Orthorhombic Y7Pd2Se2 from first principles

The starting structure is a calculated one, made by putting other elements into a structure from the Materials Project or the Crystallography Open Database and relaxing it with the learned potential PET-OMat.

Method
We optimised the atoms and lattice with plane-wave r2SCAN in our DFT code, keeping the symmetry. We then ran the hybrid HSE06 (our DFT code) on the result. For comparison we relaxed it with PBEsol (our DFT code) and the machine-learned potential MACE-MPA-0.

Computing times, on virtual CPUs of a shared AMD EPYC server
Method | k-points | One run
r2SCAN (our DFT code) | 8×8×8 | 2.7 min on 2 CPUs
r2SCAN (VASP) | 8×8×8 | not given
PBEsol (our DFT code) | 8×8×8 | 97 s on 2 CPUs
MS-PBEl (VASP) | 8×8×8 | not given
HSE06 (our DFT code) | 8×8×8 | 2.2 min on 16 CPUs
MACE-MPA-0 | n/a | under 1 s on 1 CPU
One run is the wall time to compute the 11-atom cell from scratch, at fixed geometry with those k-points, plus any analysis of its bands, orbitals and charges, which differs between methods.

HSE06 tends to make a metal's bands too wide and its moments too large, so a GGA is often nearer to measurement. The density of states is a broadened average over interpolated bands, and can be 20% or more from the value at the Fermi level itself.

Structure
data_Y7Pd2Se2
_symmetry_space_group_name_H-M 'Imm2'
_symmetry_Int_Tables_number 44
_cell_length_a 3.905
_cell_length_b 15.329
_cell_length_c 9.456
_cell_angle_alpha 90
_cell_angle_beta 90
_cell_angle_gamma 90
loop_
_atom_site_label
_atom_site_fract_x
_atom_site_fract_y
_atom_site_fract_z
Se1 0 0 0.6483
Se2 0.5 0 0.2507
Y1 0 0 0.0027
Y2 0 0.1208 0.4006
Y3 0 0.3165 0.61
Y4 0 0.366 0.249
Pd1 0 0.2396 0.9116

Properties
Formation energy (eV/atom): r2SCAN gives −1.092, PBEsol gives −1.004, MACE-MPA-0 gives −0.979
Volume per atom (Å³): r2SCAN gives 25.73, PBEsol gives 24.58, MACE-MPA-0 gives 25.77
Bulk modulus (GPa): MACE-MPA-0 gives 64
Density of states within 0.4 eV of E_F (states/eV per atom): r2SCAN gives 0.83, HSE06 gives 0.65, PBEsol gives 0.92

It has no band gap in r2SCAN, and the states at the Fermi level are mainly Y d. It has none in HSE06 either.

Stability
At 0 K, MACE-MPA-0 finds no imaginary vibration in a supercell of 44 atoms.